Relaxed structures from a DFT study of Cr on Ga's site in Ga2O3 (R-3c)

They can include metastable forms and reference structures, such as a clean host or a free molecule. Learned potentials proposed many of the starting structures, and made any amorphous part.

A periodic cell (CrGa31O48, charge +3), relaxed in r2SCAN:
80
Lattice="-4.9855 -8.6352 0 -9.971 0 0 -4.9855 -2.8784 -8.9624" pbc="T T T"
Ga -14.954 -8.636 -8.656
Ga -10.031 -8.59 -8.722
Ga -7.487 -4.394 -8.721
Ga -12.389 -4.29 -8.719
O -13.917 -10.089 -7.852
O -16.729 -8.803 -7.853
O -9.231 -7.085 -7.854
O -14.214 -7.01 -7.853
O -11.487 -5.736 -7.855
O -9.189 -4.453 -7.854
O -9.187 -10.207 -7.755
O -11.725 -8.799 -7.834
O -6.455 -5.757 -7.836
O -6.499 -2.851 -7.755
O -11.726 -2.713 -7.833
O -14.211 -4.209 -7.749
Ga -12.463 -7.167 -7.023
Ga -7.502 -7.212 -7.025
Ga -9.942 -2.894 -7.024
Cr -4.98 -2.878 -7.002
Ga -17.353 -10.076 -6.366
Ga -12.506 -9.995 -6.366
Ga -15.002 -5.836 -6.367
Ga -9.969 -5.759 -6.421
O -10.73 -10.259 -5.617
O -15.647 -10.214 -5.596
O -8.255 -8.55 -5.642
O -13.245 -8.454 -5.595
O -15.97 -7.247 -5.596
O -10.961 -7.202 -5.616
O -13.242 -5.851 -5.64
O -8.221 -5.898 -5.617
O -10.724 -4.177 -5.617
O -5.691 -4.168 -5.621
O -8.407 -2.881 -5.643
O -13.484 -2.848 -5.624
Ga -9.964 -8.629 -4.78
Ga -12.457 -4.325 -4.78
Ga -7.483 -4.321 -4.78
Ga -14.955 -8.637 -4.731
Ga -12.46 -7.194 -4.182
Ga -7.479 -7.196 -4.181
Ga -9.968 -2.883 -4.182
Ga -4.987 -2.88 -4.108
O -11.473 -8.645 -3.384
O -9.201 -7.334 -3.366
O -11.719 -5.633 -3.365
O -6.719 -5.616 -3.383
O -8.987 -4.305 -3.366
O -4.002 -4.33 -3.365
O -11.715 -3.013 -3.383
O -6.733 -3.004 -3.362
O -4.216 -1.305 -3.363
O -6.498 -8.639 -3.346
O -14.199 -7.322 -3.344
O -9.211 -1.311 -3.345
Ga -9.969 -5.758 -2.567
Ga -5 -5.763 -2.556
Ga -2.477 -1.454 -2.554
Ga -7.474 -1.424 -2.553
Ga -9.931 -8.649 -1.96
Ga -12.489 -4.347 -1.961
Ga -7.488 -4.28 -1.96
Ga -14.955 -8.637 -1.936
O -8.185 -8.772 -1.076
O -13.221 -8.737 -1.08
O -10.66 -7.082 -1.131
O -5.765 -7.087 -1.082
O -13.47 -5.797 -1.077
O -8.48 -5.696 -1.131
O -10.767 -4.501 -1.131
O -5.752 -4.444 -1.141
O -3.247 -2.767 -1.139
O -8.253 -2.706 -1.076
O -10.923 -1.452 -1.081
O -5.952 -1.434 -1.138
Ga -12.367 -7.186 -0.374
Ga -7.533 -7.121 -0.375
Ga -10.007 -2.966 -0.375
Ga -4.984 -2.881 -0.308

A periodic cell (CrGa31O48, charge +1, atomic moments summing to 1.8 μB), relaxed in r2SCAN:
80
Lattice="-4.9855 -8.6352 0 -9.971 0 0 -4.9855 -2.8784 -8.9624" pbc="T T T"
Ga -14.954 -8.637 -8.668
Ga -9.986 -8.633 -8.676
Ga -12.45 -4.304 -8.676
Ga -7.468 -4.335 -8.673
O -16.707 -8.777 -7.85
O -13.952 -10.083 -7.85
O -9.061 -10.131 -7.821
O -11.716 -8.77 -7.842
O -9.221 -7.075 -7.844
O -14.203 -7.043 -7.85
O -6.481 -5.763 -7.841
O -11.485 -5.746 -7.845
O -14.209 -4.352 -7.817
O -9.2 -4.449 -7.844
O -6.634 -2.781 -7.822
O -11.707 -2.735 -7.841
Ga -12.46 -7.185 -7.02
Ga -7.485 -7.201 -7.02
Ga -9.96 -2.886 -7.02
Cr -4.981 -2.88 -6.96
Ga -17.419 -10.078 -6.422
Ga -12.474 -10.05 -6.423
Ga -14.97 -5.782 -6.42
Ga -9.969 -5.759 -6.428
O -15.694 -10.209 -5.604
O -10.717 -10.224 -5.618
O -13.225 -8.494 -5.604
O -8.238 -8.525 -5.617
O -15.944 -7.21 -5.602
O -10.953 -7.199 -5.605
O -13.228 -5.877 -5.617
O -8.228 -5.891 -5.606
O -10.726 -4.188 -5.606
O -5.729 -4.175 -5.618
O -13.463 -2.878 -5.62
O -8.44 -2.876 -5.617
Ga -14.954 -8.638 -4.766
Ga -9.962 -8.63 -4.777
Ga -12.459 -4.329 -4.776
Ga -7.486 -4.317 -4.776
Ga -12.461 -7.201 -4.185
Ga -7.473 -7.197 -4.185
Ga -9.972 -2.878 -4.186
Ga -4.986 -2.88 -4.132
O -11.471 -8.644 -3.377
O -6.497 -8.638 -3.359
O -14.197 -7.324 -3.359
O -9.205 -7.328 -3.362
O -11.712 -5.633 -3.361
O -6.72 -5.616 -3.375
O -8.99 -4.311 -3.361
O -4.006 -4.328 -3.364
O -11.714 -3.013 -3.375
O -6.728 -3.001 -3.362
O -9.213 -1.31 -3.359
O -4.217 -1.31 -3.364
Ga -9.968 -5.759 -2.545
Ga -4.994 -5.764 -2.536
Ga -7.477 -1.428 -2.535
Ga -2.479 -1.448 -2.535
Ga -14.955 -8.636 -1.944
Ga -9.953 -8.641 -1.947
Ga -12.471 -4.332 -1.946
Ga -7.483 -4.304 -1.946
O -13.214 -8.756 -1.12
O -8.212 -8.769 -1.101
O -10.706 -7.075 -1.126
O -5.752 -7.071 -1.121
O -13.452 -5.775 -1.101
O -8.463 -5.74 -1.124
O -10.737 -4.466 -1.125
O -5.745 -4.447 -1.127
O -3.245 -2.76 -1.125
O -8.242 -2.734 -1.1
O -10.941 -1.45 -1.118
O -5.959 -1.438 -1.126
Ga -12.432 -7.199 -0.319
Ga -7.488 -7.173 -0.318
Ga -9.985 -2.905 -0.319
Ga -4.983 -2.881 -0.298

A periodic cell (CrGa31O48, charge -1), relaxed in r2SCAN:
80
Lattice="-4.9855 -8.6352 0 -9.971 0 0 -4.9855 -2.8784 -8.9624" pbc="T T T"
Ga -14.953 -8.638 -8.67
Ga -9.957 -8.641 -8.652
Ga -12.474 -4.326 -8.65
Ga -7.478 -4.306 -8.651
O -8.94 -10.028 -7.872
O -14.183 -4.51 -7.862
O -6.779 -2.731 -7.865
O -13.99 -10.067 -7.843
O -16.672 -8.753 -7.842
O -11.701 -8.759 -7.846
O -14.198 -7.09 -7.841
O -9.205 -7.053 -7.842
O -11.477 -5.77 -7.843
O -6.504 -5.76 -7.848
O -9.225 -4.444 -7.841
O -11.703 -2.754 -7.845
Ga -12.47 -7.205 -7.016
Ga -7.466 -7.202 -7.016
Ga -9.97 -2.869 -7.016
Cr -4.98 -2.883 -6.992
Ga -17.478 -10.086 -6.443
Ga -12.434 -10.097 -6.439
Ga -9.968 -5.758 -6.434
Ga -14.951 -5.733 -6.441
O -15.724 -10.208 -5.602
O -10.734 -10.17 -5.573
O -13.213 -8.521 -5.6
O -8.23 -8.503 -5.6
O -15.929 -7.19 -5.599
O -10.951 -7.188 -5.599
O -13.213 -5.898 -5.601
O -8.234 -5.895 -5.601
O -10.719 -4.192 -5.602
O -5.759 -4.213 -5.586
O -13.417 -2.885 -5.58
O -8.463 -2.881 -5.599
Ga -14.954 -8.639 -4.791
Ga -9.97 -8.629 -4.777
Ga -12.458 -4.322 -4.782
Ga -7.478 -4.323 -4.781
Ga -12.462 -7.2 -4.189
Ga -7.471 -7.198 -4.189
Ga -9.97 -2.876 -4.19
Ga -4.983 -2.875 -4.215
O -6.494 -8.636 -3.366
O -14.197 -7.326 -3.365
O -9.212 -7.32 -3.365
O -11.703 -5.625 -3.365
O -6.722 -5.634 -3.35
O -8.989 -4.321 -3.366
O -4.007 -4.314 -3.363
O -6.715 -3.008 -3.361
O -9.214 -1.309 -3.364
O -4.228 -1.312 -3.358
O -11.487 -8.629 -3.346
O -11.697 -3.004 -3.349
Ga -9.968 -5.757 -2.533
Ga -4.978 -5.756 -2.532
Ga -7.477 -1.445 -2.53
Ga -2.493 -1.436 -2.53
Ga -12.458 -4.31 -1.951
Ga -14.954 -8.637 -1.945
Ga -9.979 -8.637 -1.948
Ga -7.471 -4.328 -1.95
O -13.217 -8.772 -1.124
O -8.247 -8.765 -1.141
O -10.735 -7.067 -1.123
O -5.738 -7.068 -1.126
O -8.453 -5.768 -1.124
O -13.434 -5.745 -1.141
O -5.735 -4.452 -1.119
O -10.718 -4.445 -1.125
O -8.227 -2.766 -1.141
O -3.249 -2.749 -1.119
O -10.952 -1.439 -1.122
O -5.968 -1.442 -1.115
Ga -12.476 -7.188 -0.287
Ga -7.477 -7.214 -0.285
Ga -9.955 -2.876 -0.286
Ga -4.984 -2.88 -0.294

A periodic cell (CrGa31O48, charge -1, atomic moments summing to 3.6 μB), relaxed in r2SCAN:
80
Lattice="-4.9855 -8.6352 0 -9.971 0 0 -4.9855 -2.8784 -8.9624" pbc="T T T"
Ga -14.954 -8.636 -8.673
Ga -9.965 -8.643 -8.664
Ga -12.467 -4.316 -8.664
Ga -7.471 -4.315 -8.664
O -8.988 -10.082 -7.851
O -6.719 -2.746 -7.852
O -13.973 -10.077 -7.848
O -16.69 -8.761 -7.846
O -11.705 -8.761 -7.845
O -14.198 -7.066 -7.846
O -9.215 -7.067 -7.841
O -11.482 -5.757 -7.844
O -6.497 -5.761 -7.847
O -14.201 -4.445 -7.847
O -9.209 -4.446 -7.841
O -11.703 -2.748 -7.844
Ga -12.461 -7.197 -7.018
Ga -7.476 -7.197 -7.018
Ga -9.968 -2.879 -7.018
Cr -4.985 -2.881 -6.929
Ga -17.446 -10.074 -6.439
Ga -12.461 -10.077 -6.438
Ga -14.954 -5.76 -6.437
Ga -9.969 -5.759 -6.43
O -15.711 -10.207 -5.605
O -10.726 -10.199 -5.6
O -13.219 -8.51 -5.606
O -8.233 -8.511 -5.605
O -15.933 -7.196 -5.602
O -10.949 -7.195 -5.6
O -13.217 -5.889 -5.606
O -8.232 -5.89 -5.603
O -10.726 -4.192 -5.603
O -5.745 -4.196 -5.6
O -13.432 -2.88 -5.597
O -8.455 -2.879 -5.603
Ga -14.954 -8.637 -4.779
Ga -9.965 -8.63 -4.775
Ga -12.459 -4.326 -4.776
Ga -7.483 -4.319 -4.774
Ga -12.462 -7.2 -4.186
Ga -7.474 -7.197 -4.186
Ga -9.971 -2.877 -4.186
Ga -4.985 -2.879 -4.165
O -11.48 -8.64 -3.367
O -6.496 -8.637 -3.365
O -14.197 -7.324 -3.362
O -9.209 -7.324 -3.362
O -11.708 -5.629 -3.362
O -6.72 -5.625 -3.365
O -8.992 -4.317 -3.364
O -4.004 -4.322 -3.366
O -11.709 -3.008 -3.368
O -6.722 -3.006 -3.362
O -9.214 -1.309 -3.362
O -4.224 -1.31 -3.362
Ga -9.969 -5.758 -2.538
Ga -4.984 -5.759 -2.534
Ga -7.477 -1.438 -2.533
Ga -2.488 -1.44 -2.534
Ga -14.954 -8.637 -1.944
Ga -9.97 -8.636 -1.945
Ga -12.461 -4.32 -1.946
Ga -7.477 -4.32 -1.945
O -13.214 -8.768 -1.127
O -8.231 -8.767 -1.121
O -10.727 -7.069 -1.125
O -5.741 -7.067 -1.127
O -13.441 -5.758 -1.121
O -8.456 -5.758 -1.122
O -10.723 -4.449 -1.127
O -5.738 -4.449 -1.125
O -8.234 -2.752 -1.123
O -3.248 -2.754 -1.125
O -10.951 -1.442 -1.125
O -5.961 -1.44 -1.121
Ga -12.462 -7.198 -0.3
Ga -7.474 -7.198 -0.3
Ga -9.97 -2.879 -0.3
Ga -4.983 -2.881 -0.298

A periodic cell (CrGa31O48, atomic moments summing to 2.7 μB), relaxed in r2SCAN:
80
Lattice="-4.9855 -8.6352 0 -9.971 0 0 -4.9855 -2.8784 -8.9624" pbc="T T T"
Ga -14.954 -8.636 -8.673
Ga -9.967 -8.643 -8.664
Ga -12.467 -4.315 -8.664
Ga -7.472 -4.314 -8.664
O -13.974 -10.076 -7.847
O -8.987 -10.081 -7.85
O -16.691 -8.762 -7.847
O -11.707 -8.761 -7.845
O -14.198 -7.066 -7.848
O -9.214 -7.068 -7.843
O -11.482 -5.756 -7.844
O -6.496 -5.76 -7.846
O -14.201 -4.445 -7.848
O -9.21 -4.447 -7.842
O -11.702 -2.747 -7.845
O -6.716 -2.747 -7.849
Ga -12.461 -7.196 -7.018
Ga -7.477 -7.197 -7.018
Ga -9.967 -2.88 -7.018
Cr -4.982 -2.88 -6.929
Ga -17.446 -10.075 -6.438
Ga -12.462 -10.077 -6.438
Ga -14.954 -5.76 -6.437
Ga -9.969 -5.759 -6.431
O -15.711 -10.207 -5.605
O -10.727 -10.199 -5.598
O -13.218 -8.51 -5.605
O -8.233 -8.511 -5.605
O -15.934 -7.197 -5.603
O -10.95 -7.196 -5.602
O -13.218 -5.889 -5.605
O -8.232 -5.89 -5.602
O -10.725 -4.192 -5.603
O -5.744 -4.195 -5.599
O -13.436 -2.882 -5.598
O -8.455 -2.879 -5.604
Ga -14.954 -8.637 -4.779
Ga -9.965 -8.63 -4.776
Ga -12.458 -4.327 -4.775
Ga -7.484 -4.319 -4.775
Ga -12.463 -7.2 -4.187
Ga -7.473 -7.197 -4.187
Ga -9.97 -2.877 -4.187
Ga -4.983 -2.879 -4.166
O -11.478 -8.639 -3.367
O -6.495 -8.636 -3.363
O -14.197 -7.325 -3.362
O -9.209 -7.324 -3.362
O -11.707 -5.63 -3.361
O -6.72 -5.624 -3.366
O -8.99 -4.316 -3.362
O -4.004 -4.322 -3.364
O -11.707 -3.009 -3.366
O -6.722 -3.006 -3.362
O -9.213 -1.309 -3.362
O -4.224 -1.309 -3.363
Ga -9.968 -5.758 -2.538
Ga -4.985 -5.76 -2.534
Ga -7.477 -1.438 -2.534
Ga -2.487 -1.441 -2.534
Ga -14.954 -8.637 -1.943
Ga -9.969 -8.637 -1.946
Ga -12.461 -4.32 -1.946
Ga -7.477 -4.319 -1.945
O -13.214 -8.768 -1.127
O -8.232 -8.767 -1.123
O -10.726 -7.07 -1.125
O -5.742 -7.067 -1.127
O -13.442 -5.759 -1.121
O -8.457 -5.759 -1.124
O -10.724 -4.45 -1.125
O -5.739 -4.449 -1.125
O -8.233 -2.751 -1.122
O -3.248 -2.754 -1.124
O -10.952 -1.443 -1.126
O -5.962 -1.441 -1.123
Ga -12.462 -7.199 -0.3
Ga -7.475 -7.198 -0.3
Ga -9.971 -2.879 -0.3
Ga -4.983 -2.88 -0.298

A periodic cell (CrGa31O48, charge +2, atomic moments summing to 0.9 μB), relaxed in r2SCAN:
80
Lattice="-4.9855 -8.6352 0 -9.971 0 0 -4.9855 -2.8784 -8.9624" pbc="T T T"
Ga -14.945 -8.643 -8.664
Ga -10.007 -8.623 -8.699
Ga -12.394 -4.296 -8.726
Ga -7.467 -4.34 -8.675
O -16.716 -8.784 -7.859
O -9.229 -7.079 -7.852
O -14.215 -7.01 -7.856
O -11.492 -5.735 -7.852
O -13.94 -10.087 -7.848
O -9.125 -10.137 -7.756
O -11.723 -8.77 -7.838
O -6.456 -5.756 -7.838
O -9.197 -4.448 -7.848
O -14.221 -4.218 -7.782
O -6.58 -2.774 -7.812
O -11.72 -2.725 -7.849
Ga -12.466 -7.175 -7.025
Ga -7.501 -7.203 -7.025
Ga -9.958 -2.887 -7.019
Cr -4.956 -2.898 -6.976
Ga -17.405 -10.064 -6.413
Ga -12.481 -10.035 -6.408
Ga -15.006 -5.827 -6.372
Ga -9.973 -5.758 -6.426
O -10.723 -10.257 -5.608
O -15.69 -10.214 -5.606
O -13.237 -8.48 -5.607
O -8.251 -8.527 -5.625
O -15.967 -7.243 -5.598
O -10.963 -7.2 -5.612
O -13.246 -5.854 -5.64
O -8.229 -5.893 -5.615
O -10.733 -4.184 -5.613
O -5.726 -4.177 -5.622
O -13.478 -2.855 -5.626
O -8.436 -2.875 -5.621
Ga -14.957 -8.65 -4.751
Ga -9.967 -8.634 -4.782
Ga -12.463 -4.326 -4.775
Ga -7.495 -4.319 -4.778
Ga -12.464 -7.202 -4.191
Ga -7.48 -7.204 -4.181
Ga -9.974 -2.882 -4.188
Ga -4.995 -2.883 -4.118
O -11.474 -8.647 -3.383
O -6.499 -8.645 -3.35
O -14.199 -7.325 -3.362
O -9.207 -7.335 -3.365
O -11.72 -5.637 -3.369
O -6.726 -5.619 -3.385
O -8.996 -4.31 -3.36
O -4.009 -4.332 -3.366
O -11.717 -3.017 -3.378
O -6.737 -3.009 -3.359
O -9.216 -1.313 -3.351
O -4.218 -1.312 -3.363
Ga -9.971 -5.765 -2.558
Ga -7.477 -1.428 -2.556
Ga -5.005 -5.77 -2.545
Ga -2.48 -1.455 -2.538
Ga -9.937 -8.648 -1.957
Ga -12.487 -4.343 -1.958
Ga -7.486 -4.298 -1.951
Ga -14.957 -8.634 -1.943
O -8.198 -8.775 -1.091
O -13.215 -8.744 -1.101
O -10.68 -7.084 -1.133
O -5.754 -7.069 -1.121
O -13.459 -5.787 -1.092
O -8.466 -5.727 -1.121
O -10.756 -4.498 -1.135
O -5.747 -4.443 -1.136
O -3.233 -2.764 -1.124
O -8.254 -2.717 -1.082
O -10.924 -1.45 -1.092
O -5.951 -1.444 -1.142
Ga -12.393 -7.187 -0.353
Ga -10.011 -2.956 -0.371
Ga -7.492 -7.162 -0.328
Ga -4.971 -2.886 -0.305

A periodic cell (CrGa75O114, charge +3), relaxed in r2SCAN:
190
Lattice="7.4783 10.0743 4.4812 12.4638 -1.4392 -4.4812 -4.9855 11.5135 -4.4812" pbc="T T T"
O 8.233 8.761 -7.748
O 5.966 10.08 -7.747
O 8.241 11.386 -7.748
Cr 7.481 10.076 -7
Ga 7.44 7.125 -6.368
Ga 10.055 11.517 -6.368
Ga 4.944 11.585 -6.368
O 9.2 4.481 -5.618
O 6.478 5.726 -5.588
O 11.465 5.781 -5.608
O 4.251 7.073 -5.613
O 9.193 7.111 -5.638
O 1.768 8.771 -5.608
O 6.774 8.786 -5.615
O 11.693 8.78 -5.614
O 4.057 10.074 -5.639
O 8.949 10.109 -5.616
O 6.717 11.331 -5.615
O 1.775 11.383 -5.617
O 11.747 11.383 -5.587
O 9.19 13.041 -5.639
O 4.213 13.118 -5.587
O 6.494 14.373 -5.613
O 11.464 14.363 -5.617
O 9.206 15.675 -5.608
Ga 7.478 4.298 -4.76
Ga 12.455 4.344 -4.787
Ga 0.029 8.632 -4.787
Ga 4.981 8.638 -4.758
Ga 9.973 8.63 -4.758
Ga 2.478 12.966 -4.76
Ga 7.484 12.958 -4.758
Ga 12.484 12.962 -4.76
Ga 9.955 17.249 -4.787
Ga 12.401 1.497 -4.249
Ga 4.977 5.752 -4.174
Ga 9.968 5.752 -4.185
Ga -2.41 10.103 -4.25
Ga 2.492 10.083 -4.185
Ga 12.475 10.07 -4.174
Ga 4.987 14.405 -4.174
Ga 9.98 14.392 -4.185
Ga 12.448 18.626 -4.25
Ga 7.479 10.076 -4.102
O 8.529 -0.027 -3.376
O 10.715 1.265 -3.352
O 8.239 2.999 -3.36
O 13.201 2.983 -3.369
O 5.969 4.321 -3.352
O 10.95 4.307 -3.374
O 3.243 5.633 -3.357
O 8.235 5.628 -3.368
O 13.215 5.614 -3.362
O 0.747 7.339 -3.363
O 5.754 7.336 -3.38
O 10.721 7.325 -3.368
O 3.477 8.644 -3.368
O 8.462 8.631 -3.362
O 13.445 8.628 -3.358
O -1.524 8.667 -3.369
O 5.736 9.948 -3.361
O 0.748 9.954 -3.374
O 10.715 9.951 -3.38
O 3.25 11.645 -3.368
O 8.24 11.649 -3.361
O 13.218 11.645 -3.352
O -1.768 11.68 -3.352
O 5.969 12.94 -3.38
O 0.971 12.957 -3.36
O 10.953 12.954 -3.368
O -1.793 14.219 -3.376
O 3.251 14.261 -3.351
O 8.241 14.258 -3.369
O 13.229 14.272 -3.36
O 5.751 15.966 -3.357
O 10.74 15.966 -3.374
O 15.704 16.035 -3.376
O 8.476 17.274 -3.362
O 13.493 17.283 -3.353
O 10.762 18.577 -3.369
Ga 4.995 2.883 -2.542
Ga 9.966 2.895 -2.529
Ga 14.934 2.87 -2.547
Ga -2.488 7.223 -2.547
Ga 2.487 7.205 -2.536
Ga 7.482 7.187 -2.525
Ga 12.462 7.188 -2.536
Ga 0.017 11.512 -2.529
Ga 4.977 11.518 -2.524
Ga 9.98 11.522 -2.524
Ga 14.951 11.52 -2.542
Ga 2.493 15.824 -2.542
Ga 7.49 15.834 -2.536
Ga 12.454 15.82 -2.529
Ga 9.993 20.134 -2.547
Ga 5.027 -0.01 -1.976
Ga 17.441 12.994 -1.976
Ga -0.028 17.243 -1.976
Ga 2.484 4.321 -1.945
Ga 7.48 4.319 -1.936
Ga 12.451 4.315 -1.946
Ga 0.004 8.65 -1.947
Ga 4.985 8.634 -1.934
Ga 9.976 8.636 -1.935
Ga 14.96 8.627 -1.945
Ga 2.494 12.954 -1.935
Ga 7.478 12.956 -1.935
Ga 12.464 12.953 -1.935
Ga 4.994 17.279 -1.945
Ga 9.982 17.262 -1.946
O 4.283 1.558 -1.136
O 1.487 2.847 -1.083
O 6.498 2.886 -1.117
O -0.767 4.199 -1.137
O 4.211 4.171 -1.11
O 9.218 4.196 -1.117
O 1.726 5.883 -1.123
O 6.718 5.889 -1.12
O 11.709 5.886 -1.119
O 16.692 5.872 -1.137
O 4.001 7.194 -1.123
O 8.991 7.201 -1.114
O 13.987 7.188 -1.122
O 1.736 8.507 -1.119
O 6.724 8.508 -1.117
O 11.714 8.504 -1.123
O 16.736 8.5 -1.083
O 4.234 10.204 -1.113
O 9.215 10.205 -1.117
O 14.227 10.197 -1.109
O 1.519 11.509 -1.117
O 6.5 11.514 -1.117
O 11.486 11.509 -1.12
O 16.454 11.565 -1.136
O 4.234 12.828 -1.12
O 9.213 12.822 -1.114
O 14.197 12.82 -1.117
O 1.744 14.521 -1.117
O 6.723 14.528 -1.123
O 11.702 14.52 -1.117
O 8.993 15.833 -1.119
O 4 15.858 -1.109
O 1.702 17.103 -1.136
O 6.726 17.154 -1.123
O 4.216 18.879 -1.083
O 6.514 20.156 -1.136
Ga 2.583 1.455 -0.373
Ga 17.394 10.145 -0.373
Ga 2.463 18.627 -0.373
Ga 4.978 5.751 -0.311
Ga 9.973 5.761 -0.292
Ga 2.496 10.073 -0.292
Ga 7.48 10.075 -0.298
Ga 12.476 10.072 -0.31
Ga 4.985 14.404 -0.311
Ga 9.97 14.392 -0.292
Ga 4.988 2.887 0.298
Ga 2.486 7.193 0.291
Ga 7.479 7.194 0.292
Ga 12.472 7.193 0.292
Ga 4.984 11.516 0.292
Ga 9.975 11.516 0.292
Ga 14.952 11.512 0.298
Ga 2.499 15.829 0.298
Ga 7.48 15.841 0.291
O 5.734 4.445 1.116
O 3.461 5.743 1.11
O 8.46 5.769 1.141
O 5.745 7.061 1.124
O 10.732 7.067 1.128
O 3.247 8.763 1.127
O 8.236 8.768 1.139
O 13.241 8.762 1.111
O 5.969 10.075 1.138
O 10.959 10.082 1.124
O 3.259 11.38 1.141
O 8.235 11.384 1.139
O 13.23 11.379 1.116
O 5.735 13.085 1.124
O 10.72 13.078 1.141
O 3.476 14.403 1.116
O 8.459 14.397 1.127
O 5.737 15.722 1.111
Ga 4.984 8.626 1.91
Ga 9.984 8.64 1.911
Ga 7.471 12.962 1.91
Ga 7.479 10.075 2.525
O 6.53 8.629 3.405
O 9.208 9.976 3.405
O 6.702 11.621 3.405
